Relaxed structures: Sr2VO4

In Sr2VO4, a fraction x of the Sr atoms was replaced by Ba. Every composition used one cell of 14 atoms with 4 of these sites, and the atoms and the lattice relaxed.

BaSr3V2O8 (Amm2), spin-polarized, relaxed in PBEsol (VASP):
{"group": "Amm2", "cell": {"a": 5.401, "b": 5.401, "c": 12.746}, "sites": [["Ba", "2a", 0, 0, 0.3506], ["O", "2a", 0, 0, 0.1513], ["O", "2a", 0, 0, 0.8436], ["O", "2b", 0.5, 0, 0.3451], ["O", "2b", 0.5, 0, 0.6583], ["O", "8f", 0.252, 0.2485, 0.0016], ["Sr", "2a", 0, 0, 0.6433], ["Sr", "2b", 0.5, 0, 0.144], ["Sr", "2b", 0.5, 0, 0.8562], ["V", "2a", 0, 0, 0.9999], ["V", "2b", 0.5, 0, 0.5012]]}

BaSrVO4 (Cmcm), spin-polarized, relaxed in PBEsol (VASP):
{"group": "Cmcm", "cell": {"a": 5.443, "b": 12.912, "c": 5.444}, "sites": [["Ba", "4c", 0, 0.1013, 0.25], ["O", "4c", 0, 0.1014, 0.75], ["O", "4c", 0, 0.4069, 0.75], ["O", "8d", 0.25, 0.25, 0], ["Sr", "4c", 0, 0.391, 0.25], ["V", "4c", 0, 0.2511, 0.75]]}

Ba3SrV2O8 (Amm2), spin-polarized, relaxed in PBEsol (VASP):
{"group": "Amm2", "cell": {"a": 5.486, "b": 5.486, "c": 13.077}, "sites": [["Ba", "2a", 0, 0, 0.6468], ["Ba", "2b", 0.5, 0, 0.1457], ["Ba", "2b", 0.5, 0, 0.8535], ["O", "2a", 0, 0, 0.1534], ["O", "2a", 0, 0, 0.8505], ["O", "2b", 0.5, 0, 0.3492], ["O", "2b", 0.5, 0, 0.647], ["O", "8f", 0.2482, 0.2486, 0.4983], ["Sr", "2a", 0, 0, 0.362], ["V", "2a", 0, 0, 0.9997], ["V", "2b", 0.5, 0, 0.4988]]}

Ba2VO4 (Fmmm), spin-polarized, relaxed in r2SCAN (VASP):
{"group": "Fmmm", "cell": {"a": 5.704, "b": 5.705, "c": 13.049}, "sites": [["Ba", "8i", 0, 0, 0.3595], ["O", "8e", 0.25, 0.25, 0], ["O", "8i", 0, 0, 0.1446], ["V", "4a", 0, 0, 0]]}

Ba2VO4 (started in Fmmm), spin-polarized, relaxed in PBEsol (VASP):
{"group": "I4/mmm", "cell": {"a": 3.907, "c": 13.218}, "sites": [["Ba", "4e", 0, 0, 0.3558], ["O", "4c", 0, 0.5, 0], ["O", "4e", 0, 0, 0.1479], ["V", "2a", 0, 0, 0]]}
